Crystal record: LaZnGa (P-6m2)

This crystal was built from LaHgGa (P-6m2; itself made from LaHg2 by substitution) by replacing Hg by Zn.

We optimised the atoms and lattice with plane-wave PBEsol in Quantum ESPRESSO, keeping the symmetry. We then ran rSCAN (GPAW) on the result. For comparison we relaxed it with the machine-learned potential SevenNet-0 and PBE (VASP).

Computing times, on virtual CPUs of a shared server
Method | k-points | One run
PBEsol (Quantum ESPRESSO) | 9×9×9 | 1.7 min on 4 CPUs
PBE (VASP) | 9×9×9 | not given
rSCAN (GPAW) | 9×9×9 | not given
SevenNet-0 | n/a | under 1 s on 1 CPU
One run is the wall time to compute the 3-atom cell from scratch, at fixed geometry with those k-points, plus any analysis of its bands, orbitals and charges, which differs between methods.

A machine-learned potential finds that this structure, once disturbed, distorts and gains at least 27 meV per atom. The density of states is a broadened average over interpolated bands, and can be 20% or more from the value at the Fermi level itself. The Fermi velocity is from interpolated bands, which at times puts it 10 to 20% too low.

The crystal is hexagonal (P-6m2). Its primitive cell in extended XYZ format, in Å:
3
Lattice="4.4807 0 0 -2.2403 3.8804 0 0 0 3.8469" pbc="T T T"
Ga 2.24 1.293 1.923
La 0 0 0
Zn 0 2.587 1.923

Property | PBEsol | SevenNet-0 | rSCAN | PBE
Formation energy (eV/atom) | −0.515 | −0.558 | n/a | n/a
Volume per atom (Å³) | 22.30 | 23.46 | n/a | 23.55
Bulk modulus (GPa) | n/a | 53 | n/a | n/a
Density of states at E_F (states/eV per atom) | 0.92 | n/a | 0.84 | 0.92
Mean Fermi velocity (10⁵ m/s) | 3.2 | n/a | 3.5 | 3.2

It has no band gap in PBEsol.

At 0 K, SevenNet-0 finds it unstable, with imaginary vibration in a supercell of 48 atoms (down to 36i cm⁻¹).